Relaxed structures: Co4Pd5PtNi2

The Pt and Pd atoms of Co4Pd5PtNi2 were arranged in different patterns on the sites that they share. All patterns used one cell of 12 atoms with 6 of these sites, and the atoms and the lattice relaxed.

Co4Pd5PtNi2 (P1), P1 order with 40% unlike pairs, spin-polarized, relaxed in r2SCAN:
12
Lattice="-1.527 2.6736 4.3642 1.5239 2.6918 -4.3764 -6.7601 -1.3374 0.0398" pbc="T T T"
Ni -5.241 1.36 -4.298
Co -3.883 1.329 -2.213
Pd -1.454 2.687 -2.139
Pd -4.6 0.014 0.007
Pd -2.197 1.342 0.037
Pd -4.591 2.699 -0.012
Pt -2.181 4.024 0.038
Ni -6.76 1.351 0.082
Co -7.413 -0.001 2.173
Co -5.363 1.35 2.169
Co -7.432 2.662 2.172
Pd -2.986 2.676 2.228

Co4Pd5PtNi2 (P1), P1 order with 40% unlike pairs, spin-polarized, relaxed in PBEsol:
12
Lattice="-1.5158 2.6498 4.3165 1.5164 2.6527 -4.318 -6.722 -1.3264 0.0358" pbc="T T T"
Ni -5.21 1.324 -4.222
Co -3.841 1.321 -2.176
Pd -1.441 2.651 -2.12
Pd -4.572 -0.001 0
Pd -2.197 1.325 0.025
Pd -4.566 2.652 -0.003
Pt -2.186 3.977 0.026
Ni -6.723 1.327 0.097
Co -7.378 2.644 2.149
Co -7.364 0.005 2.154
Co -5.336 1.329 2.152
Pd -2.959 2.65 2.197

Co4Pd5PtNi2 (P1), P1 order with 35% unlike pairs, spin-polarized, relaxed in r2SCAN:
12
Lattice="-1.4977 2.6843 4.3698 1.502 2.6871 -4.3728 -6.7388 -1.3498 0.0056" pbc="T T T"
Ni -5.228 1.348 -4.313
Co -3.847 1.353 -2.213
Pt -1.435 2.698 -2.144
Pd -4.568 -0.005 -0.025
Ni -6.73 1.335 0.04
Pd -2.177 1.351 0.03
Pd -4.586 2.686 -0.021
Pd -2.17 4.034 0.033
Co -5.32 1.323 2.145
Co -7.368 2.653 2.142
Co -7.405 0.044 2.157
Pd -2.966 2.692 2.22

Co4Pd5PtNi2 (P1), P1 order with 35% unlike pairs, spin-polarized, relaxed in PBEsol:
12
Lattice="-1.5058 2.652 4.316 1.5055 2.6533 -4.3196 -6.706 -1.3275 0.0255" pbc="T T T"
Ni -5.188 1.336 -4.225
Co -3.807 1.348 -2.186
Pt -1.433 2.659 -2.116
Pd -4.546 0.006 -0.019
Pd -2.185 1.333 0.029
Pd -4.558 2.659 -0.011
Pd -2.183 3.985 0.027
Ni -6.703 1.329 0.084
Co -5.313 1.316 2.132
Co -7.348 2.66 2.141
Co -7.356 0.004 2.15
Pd -2.945 2.659 2.2

Co4Pd5PtNi2 (P1), P1 order with 25% unlike pairs, spin-polarized, relaxed in r2SCAN:
12
Lattice="-1.5201 2.6912 4.36 1.5199 2.6843 -4.3586 -6.7608 -1.345 0.0276" pbc="T T T"
Ni -5.233 1.35 -4.274
Co -3.873 1.374 -2.198
Pd -1.433 2.697 -2.139
Pt -4.597 0.004 -0.009
Pd -2.188 1.354 0.027
Pd -4.591 2.696 0.004
Pd -2.176 4.039 0.03
Ni -6.75 1.351 0.082
Co -7.457 0.036 2.183
Co -5.349 1.298 2.16
Co -7.392 2.676 2.168
Pd -2.963 2.699 2.22

Co4Pd5PtNi2 (P1), P1 order with 25% unlike pairs, spin-polarized, relaxed in PBEsol:
12
Lattice="-1.502 2.654 4.3034 1.5021 2.6543 -4.3062 -6.7165 -1.3287 0.0161" pbc="T T T"
Ni -5.206 1.338 -4.228
Co -3.828 1.352 -2.18
Pd -1.44 2.659 -2.118
Pt -4.558 0.005 -0.025
Pd -2.187 1.332 0.023
Pd -4.555 2.661 -0.011
Pd -2.179 3.987 0.024
Ni -6.707 1.326 0.074
Co -7.37 0.011 2.131
Co -5.324 1.314 2.123
Co -7.354 2.655 2.129
Pd -2.939 2.661 2.191
